Relaxed structures: Nb2O5

Biaxial strain was applied to Nb2O5 in the (010) plane. Positive strain is tensile. The atoms and the rest of the lattice relaxed, so that the only stress is the imposed one.

Nb2O5 (Pmmn), +0.75% biaxial strain in the (010) plane, relaxed in r2SCAN (VASP):
{"group": "Pmmn", "origin": 2, "cell": {"a": 3.85, "b": 12.853, "c": 3.999}, "sites": [["Nb", "4e", 0.25, 0.1031, 0.9284], ["O", "2a", 0.25, 0.25, 0.9864], ["O", "4e", 0.25, 0.1007, 0.4845], ["O", "4e", 0.25, 0.5657, 0.0078]]}

Nb2O5 (Pmmn), +0.75% biaxial strain in the (010) plane, relaxed in LDA (VASP):
{"group": "Pmmn", "origin": 2, "cell": {"a": 3.825, "b": 12.763, "c": 3.926}, "sites": [["Nb", "4e", 0.25, 0.1027, 0.9382], ["O", "2a", 0.25, 0.25, 0.9874], ["O", "4e", 0.25, 0.0996, 0.481], ["O", "4e", 0.25, 0.5655, 0.0072]]}

Nb2O5 (Pmmn), +1.5% biaxial strain in the (010) plane, relaxed in r2SCAN (VASP):
{"group": "Pmmn", "origin": 2, "cell": {"a": 3.878, "b": 12.776, "c": 4.029}, "sites": [["Nb", "4e", 0.25, 0.1023, 0.9246], ["O", "2a", 0.25, 0.25, 0.9863], ["O", "4e", 0.25, 0.1002, 0.4851], ["O", "4e", 0.25, 0.5661, 0.0099]]}

Nb2O5 (Pmmn), +1.5% biaxial strain in the (010) plane, relaxed in LDA (VASP):
{"group": "Pmmn", "origin": 2, "cell": {"a": 3.854, "b": 12.683, "c": 3.955}, "sites": [["Nb", "4e", 0.25, 0.1019, 0.9333], ["O", "2a", 0.25, 0.25, 0.987], ["O", "4e", 0.25, 0.0992, 0.4809], ["O", "4e", 0.25, 0.5661, 0.0094]]}

Nb2O5 (Pmmn), +2.25% biaxial strain in the (010) plane, relaxed in r2SCAN (VASP):
{"group": "Pmmn", "origin": 2, "cell": {"a": 3.907, "b": 12.702, "c": 4.058}, "sites": [["Nb", "4e", 0.25, 0.1016, 0.9212], ["O", "2a", 0.25, 0.25, 0.9864], ["O", "4e", 0.25, 0.0998, 0.486], ["O", "4e", 0.25, 0.5665, 0.0119]]}

Nb2O5 (Pmmn), +2.25% biaxial strain in the (010) plane, relaxed in LDA (VASP):
{"group": "Pmmn", "origin": 2, "cell": {"a": 3.882, "b": 12.607, "c": 3.984}, "sites": [["Nb", "4e", 0.25, 0.1012, 0.9289], ["O", "2a", 0.25, 0.25, 0.9868], ["O", "4e", 0.25, 0.0988, 0.4811], ["O", "4e", 0.25, 0.5666, 0.0116]]}

Nb2O5 (Pmmn), +2.25% biaxial strain in the (010) plane, other dimensions held, relaxed in r2SCAN (VASP):
{"group": "Pmmn", "origin": 2, "cell": {"a": 3.907, "b": 12.933, "c": 4.058}, "sites": [["Nb", "4e", 0.25, 0.1027, 0.9284], ["O", "2a", 0.25, 0.25, 0.9873], ["O", "4e", 0.25, 0.1006, 0.4927], ["O", "4e", 0.25, 0.5655, 0.0087]]}

Nb2O5 (Pmmn), +2.25% biaxial strain in the (010) plane, other dimensions held, relaxed in LDA (VASP):
{"group": "Pmmn", "origin": 2, "cell": {"a": 3.882, "b": 12.844, "c": 3.984}, "sites": [["Nb", "4e", 0.25, 0.1023, 0.9367], ["O", "2a", 0.25, 0.25, 0.9877], ["O", "4e", 0.25, 0.0998, 0.4878], ["O", "4e", 0.25, 0.5653, 0.0084]]}
